Relaxed structures: AlGaN2

In AlGaN2, one N atom in 16 was replaced by C, Si or Ge. All runs used one cell of 32 atoms, in which the atoms and the lattice relaxed.

C substituting for N in AlGaN2 (P-4m2), 1 in 16, spin-polarized, relaxed in LDA (VASP):
{"group": "Fmm2", "cell": {"a": 12.505, "b": 12.515, "c": 8.824}, "sites": [["Al", "8d", 0.1242, 0, 0.6245], ["Al", "8d", 0.1272, 0, 0.1214], ["Al", "16e", 0.125, 0.2493, 0.1259], ["C", "4a", 0, 0, 0.2485], ["Ga", "8c", 0, 0.1246, 0.8754], ["Ga", "8c", 0, 0.1254, 0.376], ["Ga", "16e", 0.249, 0.1252, 0.3741], ["N", "4a", 0, 0, 0.7454], ["N", "8b", 0.25, 0.25, 0.2452], ["N", "8c", 0, 0.2487, 0.7457], ["N", "8d", 0.2489, 0, 0.7453], ["N", "16e", 0.1258, 0.1259, 0.5068], ["N", "16e", 0.1259, 0.1257, 0.003]]}

Si substituting for N in AlGaN2 (P-4m2), 1 in 16, spin-polarized, relaxed in LDA (VASP):
{"group": "Fmm2", "cell": {"a": 12.629, "b": 12.715, "c": 8.96}, "sites": [["Al", "8d", 0.122, 0, 0.624], ["Al", "8d", 0.1439, 0, 0.0993], ["Al", "16e", 0.126, 0.2478, 0.1287], ["Ga", "8c", 0, 0.122, 0.8747], ["Ga", "8c", 0, 0.1425, 0.3943], ["Ga", "16e", 0.2466, 0.127, 0.3709], ["N", "4a", 0, 0, 0.7453], ["N", "8b", 0.25, 0.25, 0.2456], ["N", "8c", 0, 0.2436, 0.7465], ["N", "8d", 0.2467, 0, 0.7446], ["N", "16e", 0.1285, 0.128, 0.9976], ["N", "16e", 0.1292, 0.1287, 0.5134], ["Si", "4a", 0, 0, 0.2545]]}

Ge substituting for N in AlGaN2 (P-4m2), 1 in 16, spin-polarized, relaxed in LDA (VASP):
{"group": "Fmm2", "cell": {"a": 12.655, "b": 12.707, "c": 8.961}, "sites": [["Al", "8d", 0.1217, 0, 0.6241], ["Al", "8d", 0.1449, 0, 0.0998], ["Al", "16e", 0.1261, 0.2476, 0.1288], ["Ga", "8c", 0, 0.1218, 0.8751], ["Ga", "8c", 0, 0.1434, 0.3955], ["Ga", "16e", 0.2466, 0.1269, 0.3707], ["Ge", "4a", 0, 0, 0.2521], ["N", "4a", 0, 0, 0.7452], ["N", "8b", 0.25, 0.25, 0.2454], ["N", "8c", 0, 0.2438, 0.7465], ["N", "8d", 0.2457, 0, 0.7445], ["N", "16e", 0.1287, 0.128, 0.9975], ["N", "16e", 0.1291, 0.1287, 0.5132]]}
